Relaxed structures: NbP

Biaxial strain was applied to NbP in the (001) plane. Positive strain is tensile. The atoms and the rest of the lattice relaxed, so that the only stress is the imposed one.

NbP (I41md), -3% biaxial strain in the (001) plane, relaxed in PBEsol (Quantum ESPRESSO):
{"group": "I4_1md", "cell": {"a": 3.22, "c": 11.656}, "sites": [["Nb", "4a", 0, 0, 0.5015], ["P", "4a", 0, 0, 0.9159]]}

NbP (I41md), -3% biaxial strain in the (001) plane, other dimensions held, relaxed in PBEsol (Quantum ESPRESSO):
{"group": "I4_1md", "cell": {"a": 3.22, "c": 11.286}, "sites": [["Nb", "4a", 0, 0, 0.5006], ["P", "4a", 0, 0, 0.9167]]}
